Computed properties of Na3LiScNbN4 (Pm)

This crystal was built from Li4YNbN4 (P2/m; itself made from Li2ZrN2 by substitution) by replacing Y by Sc, then replacing 75% of the Li by Na in an ordered pattern.

How was it computed?
We optimised the atoms and lattice with plane-wave PBEsol in VASP, keeping the symmetry. For comparison we relaxed it with the machine-learned potential PET-OMat-S.

Computing times, on virtual CPUs of a shared server
Method | k-points | One run
PBEsol (VASP) | 6×9×6 | 4 min on 2 CPUs
PET-OMat-S | n/a | under 1 s on 1 CPU
One run is the wall time to compute the 10-atom cell from scratch, at fixed geometry with those k-points, plus any analysis of its bands, orbitals and charges, which differs between methods.

An atom moved by 1.2 Å as the cell relaxed, so its bonds may not be those that it was built with. The cell's proportions changed by 60% as it relaxed. A machine-learned potential finds that this structure, once disturbed, distorts and gains at least 8 meV per atom.

Where are the atoms?
The crystal is monoclinic (Pm). Its primitive cell in extended XYZ format, in Å:
10
Lattice="8.675 0 -0.0803 0 3.197 0 -0.0819 0 5.54" pbc="T T T"
Na 6.03 1.599 4.503
Na 6.17 0 1.753
Na 2.643 1.599 0.979
Li 2.014 0 3.688
N 1.145 1.599 4.646
N 7.534 0 3.708
N 1.147 0 1.815
N 7.612 1.599 0.746
Sc -0.015 1.599 2.765
Nb 0.051 0 0.005

Na has 3 N at 2.33 to 2.38 Å; Li has 3 N at 2.06 Å; Sc has 6 N at 2.19 to 2.21 Å.

What does the calculation predict?
Method | Formation energy (eV/atom) | Volume per atom (Å³)
PBEsol | −0.734 | 15.36
PET-OMat-S | −0.657 | 16.25

It has no band gap in PBEsol.

What is known of its stability?
At 0 K, PET-OMat-S finds it unstable, with imaginary vibration at the zone centre (down to 171i cm⁻¹).